Magnetic moments of Pt3Ni6Cu3C5 (P-62m)

The starting structure is that of Pt9Cu3B5 (P-62m), with the Pt on one of its sites replaced by Ni, and B replaced by C.

Method
VASP relaxed the atoms and the lattice in PBE, with PBE PAW potentials (C, Ni_pv, Cu, Pt), a 520 eV cutoff, Gaussian smearing of 0.1 eV and 4×4×9 k-points along the computed cell's own vectors. The spins are collinear and spin–orbit coupling is left out, so no moment has an orbital part. An atom's moment is the part within a sphere round it, so the atoms' moments needn't add up to the cell's.

Computing times, on virtual CPUs of a shared Intel Xeon server
Method | k-points | Work | Runs | Total CPU time
PBE (VASP) | 4×4×9 | 1 cell of 17 atoms, relaxed | 4 | 73 min
A total includes any relaxation, mostly from another method's geometry, and further runs for band edges, spin states, other properties or references, whose cells and meshes can differ.

The PBE formation energy is against the pure elements, each relaxed by the same method, and has no fitted corrections. In a test on known compounds, such values lay typically 0.05 eV per atom from measured enthalpies, and over 0.18 in one case of ten.

Structure
The crystal is hexagonal, P-62m (No. 189), with a = 8.398 Å, c = 2.872 Å. These and the sites are of the conventional cell, and the computed one has 17 atoms.

Element | Site | Position | Spin moment in PBE (μB)
C | 3g | 0, 0.7809, 1/2 | 0.00
C | 2c | 1/3, 2/3, 0 | 0.00
Ni | 6k | 0.2480, 0.4691, 1/2 | 0.00
Cu | 3f | 0, 0.4920, 0 | 0.00
Pt | 3f | 0, 0.1857, 0 | 0.00

Results
Property | Method and value
Net spin moment of the 17-atom cell | PBE gives 0.00 μB
Formation energy | PBE gives 0.449 eV/atom
Volume | PBE gives 10.32 Å³ per atom

In PBE the state given has no atom with a moment of 0.1 μB or more, and no gap or one of under 0.1 eV. Its spins started with sizes of 1.5 μB on Ni. The crystal was first relaxed from a start with parallel spins, and two other patterns of signs were then tried at that geometry. Both ended with much the same moments as the first. An order that wasn't tried may lie lower. The relaxation kept the symmetry of the atoms and their starting spins. Any distortions of under 0.02 Å were then averaged out.

As the formation energy is positive, the crystal is unstable against its elements in this method.